Crystal record: Ca3MgSc2Ag6 (I4mm)

This crystal was modelled from Ca2ScAg3 (P4/mmm) by replacing 25% of the Ca by Mg in an ordered pattern.

r2SCAN: meta-GGA DFT (our DFT code), gave the structure
PBEsol: plane-wave DFT (our DFT code), relaxed for itself
PET-OMAD-S: machine-learned potential, relaxed for itself
GAM: plane-wave DFT (VASP), relaxed for itself

Computing times, on virtual CPUs of a shared Intel Xeon server
Method | k-points | One run
r2SCAN (our DFT code) | 7×7×7 | 3.9 min on 2 CPUs
PBEsol (our DFT code) | 7×7×7 | 4.8 min on 1 CPU
GAM (VASP) | 7×7×7 | not given
r2SCAN+D3(BJ)-ATM (our DFT code) | 7×7×7 | 4.7 min on 1 CPU
PET-OMAD-S | n/a | under 1 s on 1 CPU
One run is the wall time to compute the 12-atom cell from scratch, at fixed geometry with those k-points, plus any analysis of its bands, orbitals and charges, which differs between methods.

GAM is a nonseparable gradient functional of the Minnesota family, made for molecules, including those with transition metals. The density of states is a broadened average over interpolated bands, and can be 20% or more from the value at the Fermi level itself.

The crystal is tetragonal, I4mm (No. 107), with a = 4.985 Å, c = 21.343 Å. Its sites are Mg 2a (0, 0, 0.1608); Ca 2a (0, 0, 0.6621), 2a (0, 0, 0.3319), 2a (0, 0, 0.8385); Sc 2a (0, 0, 0.0063), 2a (0, 0, 0.4992); Ag 4b (0, 1/2, 0.2422), 4b (0, 1/2, 0.0763), 4b (0, 1/2, 0.4321).

Property | Method and value
Formation energy (eV/atom) | r2SCAN gives −0.251, PBEsol gives −0.272, PET-OMAD-S gives −0.270, GAM gives −0.078
Volume per atom (Å³) | r2SCAN gives 22.10, PBEsol gives 21.41, PET-OMAD-S gives 21.42, GAM gives 24.10
Bulk modulus (GPa) | PBEsol gives 57, PET-OMAD-S gives 53
Density of states within 0.4 eV of E_F (states/eV per atom) | r2SCAN gives 0.62, PBEsol gives 0.66, GAM gives 0.80

It has no band gap in r2SCAN.

At 0 K, r2SCAN finds no imaginary vibration at the zone centre. Its r2SCAN energy of mixing from Ca2ScAg3 and Mg2ScAg3 in the P4/mmm structure is +10 meV/atom.